Relaxed structures: TaNbN2

In TaNbN2, every Ta atom was replaced by V or Ru. Each began in the structure of TaNbN2, and the atoms and the lattice relaxed within its symmetry.

TaNbN2 (P4/mmm), unstable to distortion according to a learned potential, relaxed in revTPSS (VASP):
{"group": "P4/mmm", "cell": {"a": 3.125, "c": 4.425}, "sites": [["N", "1a", 0, 0, 0], ["N", "1d", 0.5, 0.5, 0.5], ["Nb", "1c", 0.5, 0.5, 0], ["Ta", "1b", 0, 0, 0.5]]}

VNbN2 (P4/mmm), spin-polarized, unstable to distortion according to a learned potential, relaxed in PBE (our DFT code):
{"group": "P4/mmm", "cell": {"a": 3.049, "c": 4.286}, "sites": [["N", "1a", 0, 0, 0], ["N", "1d", 0.5, 0.5, 0.5], ["Nb", "1c", 0.5, 0.5, 0], ["V", "1b", 0, 0, 0.5]]}

VNbN2 (P4/mmm), spin-polarized, unstable to distortion according to a learned potential, relaxed in revTPSS (VASP):
{"group": "P4/mmm", "cell": {"a": 3.058, "c": 4.306}, "sites": [["N", "1a", 0, 0, 0], ["N", "1d", 0.5, 0.5, 0.5], ["Nb", "1c", 0.5, 0.5, 0], ["V", "1b", 0, 0, 0.5]]}

RuNbN2 (P4/mmm), unstable to distortion according to a learned potential, relaxed in revTPSS (VASP):
{"group": "P4/mmm", "cell": {"a": 3.111, "c": 4.316}, "sites": [["N", "1a", 0, 0, 0], ["N", "1d", 0.5, 0.5, 0.5], ["Nb", "1c", 0.5, 0.5, 0], ["Ru", "1b", 0, 0, 0.5]]}

RuNbN2 (P4/mmm), held on the lattice of TaNbN2, relaxed in PBE (our DFT code):
{"group": "P4/mmm", "cell": {"a": 3.123, "c": 4.422}, "sites": [["N", "1a", 0, 0, 0], ["N", "1d", 0.5, 0.5, 0.5], ["Nb", "1c", 0.5, 0.5, 0], ["Ru", "1b", 0, 0, 0.5]]}

RuNbN2 (P4/mmm), held on the lattice of TaNbN2, relaxed in revTPSS (VASP):
{"group": "P4/mmm", "cell": {"a": 3.125, "c": 4.425}, "sites": [["N", "1a", 0, 0, 0], ["N", "1d", 0.5, 0.5, 0.5], ["Nb", "1c", 0.5, 0.5, 0], ["Ru", "1b", 0, 0, 0.5]]}
